Relaxed structures: Pt3In4

In Pt3In4, one In atom in 16 (7-fold site) was replaced by Mg, Ga or Cd. All runs used one cell of 28 atoms, in which the atoms and the lattice relaxed.

Pt3In4 (R-3m), relaxed in HSE06:
{"group": "R-3m", "cell": {"a": 4.18, "c": 29.201}, "sites": [["In", "6c", 0, 0, 0.1967], ["In", "6c", 0, 0, 0.3806], ["Pt", "3a", 0, 0, 0], ["Pt", "6c", 0, 0, 0.0957]]}

Mg substituting for In (7-fold site) in Pt3In4 (R-3m), 1 in 16, relaxed in r2SCAN:
{"group": "R3m", "cell": {"a": 8.39, "c": 28.879}, "sites": [["In", "3a", 0, 0, 0.1978], ["In", "3a", 0, 0, 0.3783], ["In", "3a", 0, 0, 0.6185], ["In", "9b", 0.0001, 0.5, 0.8043], ["In", "9b", 0.0008, 0.5004, 0.382], ["In", "9b", 0.1668, 0.3335, 0.9531], ["In", "9b", 0.1716, 0.3431, 0.5286], ["Mg", "3a", 0, 0, 0.7973], ["Pt", "3a", 0, 0, 0.0011], ["Pt", "3a", 0, 0, 0.0968], ["Pt", "3a", 0, 0, 0.9051], ["Pt", "9b", 0.0043, 0.5021, 0.0962], ["Pt", "9b", 0.1678, 0.3356, 0.2371], ["Pt", "9b", 0.1683, 0.3366, 0.3336]]}

Mg substituting for In (7-fold site) in Pt3In4 (R-3m), 1 in 16, relaxed in PBEsol:
{"group": "R3m", "cell": {"a": 8.351, "c": 28.699}, "sites": [["In", "3a", 0, 0, 0.1977], ["In", "3a", 0, 0, 0.3783], ["In", "3a", 0, 0, 0.6186], ["In", "9b", 0.0003, 0.5001, 0.8044], ["In", "9b", 0.0007, 0.5003, 0.3819], ["In", "9b", 0.1669, 0.3338, 0.9531], ["In", "9b", 0.1713, 0.3426, 0.5286], ["Mg", "3a", 0, 0, 0.7977], ["Pt", "3a", 0, 0, 0.001], ["Pt", "3a", 0, 0, 0.0965], ["Pt", "3a", 0, 0, 0.9053], ["Pt", "9b", 0.0048, 0.5024, 0.096], ["Pt", "9b", 0.1678, 0.3356, 0.2374], ["Pt", "9b", 0.1684, 0.3368, 0.3336]]}

Mg substituting for In (7-fold site) in Pt3In4 (R-3m), 1 in 16, relaxed in HSE06:
{"group": "R3m", "cell": {"a": 8.351, "c": 29.125}, "sites": [["In", "3a", 0, 0, 0.1978], ["In", "3a", 0, 0, 0.378], ["In", "3a", 0, 0, 0.6183], ["In", "9b", 0.0001, 0.5, 0.3822], ["In", "9b", 0.0001, 0.5001, 0.8047], ["In", "9b", 0.1671, 0.3342, 0.953], ["In", "9b", 0.1723, 0.3445, 0.5283], ["Mg", "3a", 0, 0, 0.7964], ["Pt", "3a", 0, 0, 0.0012], ["Pt", "3a", 0, 0, 0.0968], ["Pt", "3a", 0, 0, 0.9057], ["Pt", "9b", 0.0055, 0.5027, 0.096], ["Pt", "9b", 0.168, 0.3359, 0.2373], ["Pt", "9b", 0.1687, 0.3374, 0.3336]]}

Ga substituting for In (7-fold site) in Pt3In4 (R-3m), 1 in 16, relaxed in r2SCAN:
{"group": "R3m", "cell": {"a": 8.359, "c": 28.86}, "sites": [["Ga", "3a", 0, 0, 0.8043], ["In", "3a", 0, 0, 0.1968], ["In", "3a", 0, 0, 0.3839], ["In", "3a", 0, 0, 0.6205], ["In", "9b", 0.1672, 0.3345, 0.713], ["In", "9b", 0.1675, 0.335, 0.9524], ["In", "9b", 0.1676, 0.3351, 0.1356], ["In", "9b", 0.1696, 0.3392, 0.5288], ["Pt", "3a", 0, 0, 0.0959], ["Pt", "3a", 0, 0, 0.9038], ["Pt", "3a", 0, 0, 0.9996], ["Pt", "9b", 0.0036, 0.5018, 0.0005], ["Pt", "9b", 0.1682, 0.3364, 0.2369], ["Pt", "9b", 0.1763, 0.3526, 0.4311]]}

Ga substituting for In (7-fold site) in Pt3In4 (R-3m), 1 in 16, relaxed in PBEsol:
{"group": "R3m", "cell": {"a": 8.32, "c": 28.664}, "sites": [["Ga", "3a", 0, 0, 0.8048], ["In", "3a", 0, 0, 0.1967], ["In", "3a", 0, 0, 0.3842], ["In", "3a", 0, 0, 0.6208], ["In", "9b", 0.1674, 0.3348, 0.7129], ["In", "9b", 0.1674, 0.3348, 0.9524], ["In", "9b", 0.1676, 0.3352, 0.1356], ["In", "9b", 0.1691, 0.3383, 0.5288], ["Pt", "3a", 0, 0, 0.0956], ["Pt", "3a", 0, 0, 0.9037], ["Pt", "3a", 0, 0, 0.9995], ["Pt", "9b", 0.0043, 0.5021, 0.0006], ["Pt", "9b", 0.1683, 0.3365, 0.2372], ["Pt", "9b", 0.1766, 0.3532, 0.4308]]}

Ga substituting for In (7-fold site) in Pt3In4 (R-3m), 1 in 16, relaxed in HSE06:
{"group": "R3m", "cell": {"a": 8.311, "c": 29.157}, "sites": [["Ga", "3a", 0, 0, 0.804], ["In", "3a", 0, 0, 0.1969], ["In", "3a", 0, 0, 0.3846], ["In", "3a", 0, 0, 0.6209], ["In", "9b", 0.1674, 0.3347, 0.713], ["In", "9b", 0.1674, 0.3349, 0.1358], ["In", "9b", 0.1677, 0.3353, 0.9522], ["In", "9b", 0.1701, 0.3403, 0.5285], ["Pt", "3a", 0, 0, 0.0955], ["Pt", "3a", 0, 0, 0.9045], ["Pt", "3a", 0, 0, 0.9997], ["Pt", "9b", 0.0049, 0.5024, 0.0006], ["Pt", "9b", 0.1688, 0.3376, 0.2371], ["Pt", "9b", 0.1763, 0.3527, 0.4309]]}

Cd substituting for In (7-fold site) in Pt3In4 (R-3m), 1 in 16, relaxed in r2SCAN:
{"group": "R3m", "cell": {"a": 8.389, "c": 28.994}, "sites": [["Cd", "3a", 0, 0, 0.8031], ["In", "3a", 0, 0, 0.1969], ["In", "3a", 0, 0, 0.379], ["In", "3a", 0, 0, 0.6185], ["In", "9b", 0.0013, 0.5007, 0.3815], ["In", "9b", 0.1671, 0.3342, 0.1371], ["In", "9b", 0.1672, 0.3343, 0.953], ["In", "9b", 0.1698, 0.3395, 0.5293], ["Pt", "3a", 0, 0, 0.0011], ["Pt", "3a", 0, 0, 0.0965], ["Pt", "3a", 0, 0, 0.9061], ["Pt", "9b", 0.006, 0.503, 0.0952], ["Pt", "9b", 0.1672, 0.3343, 0.237], ["Pt", "9b", 0.168, 0.336, 0.3331]]}

Cd substituting for In (7-fold site) in Pt3In4 (R-3m), 1 in 16, relaxed in PBEsol:
{"group": "R3m", "cell": {"a": 8.347, "c": 28.806}, "sites": [["Cd", "3a", 0, 0, 0.1967], ["In", "3a", 0, 0, 0.3814], ["In", "3a", 0, 0, 0.6209], ["In", "3a", 0, 0, 0.8032], ["In", "9b", 0.0008, 0.5004, 0.1962], ["In", "9b", 0.0012, 0.5006, 0.3803], ["In", "9b", 0.0064, 0.5032, 0.8042], ["In", "9b", 0.1673, 0.3346, 0.9518], ["Pt", "3a", 0, 0, 0.0938], ["Pt", "3a", 0, 0, 0.9038], ["Pt", "3a", 0, 0, 0.999], ["Pt", "9b", 0.0012, 0.5006, 0.0961], ["Pt", "9b", 0.0027, 0.5014, 0.0002], ["Pt", "9b", 0.1694, 0.3388, 0.2383]]}

Cd substituting for In (7-fold site) in Pt3In4 (R-3m), 1 in 16, relaxed in HSE06:
{"group": "R3m", "cell": {"a": 8.355, "c": 29.221}, "sites": [["Cd", "3a", 0, 0, 0.803], ["In", "3a", 0, 0, 0.1967], ["In", "3a", 0, 0, 0.3787], ["In", "3a", 0, 0, 0.6182], ["In", "9b", 0.0011, 0.5005, 0.3818], ["In", "9b", 0.1672, 0.3344, 0.9529], ["In", "9b", 0.1672, 0.3345, 0.1373], ["In", "9b", 0.1699, 0.3398, 0.5292], ["Pt", "3a", 0, 0, 0.0011], ["Pt", "3a", 0, 0, 0.0964], ["Pt", "3a", 0, 0, 0.9063], ["Pt", "9b", 0.0071, 0.5036, 0.0949], ["Pt", "9b", 0.1671, 0.3341, 0.2372], ["Pt", "9b", 0.1684, 0.3367, 0.3331]]}
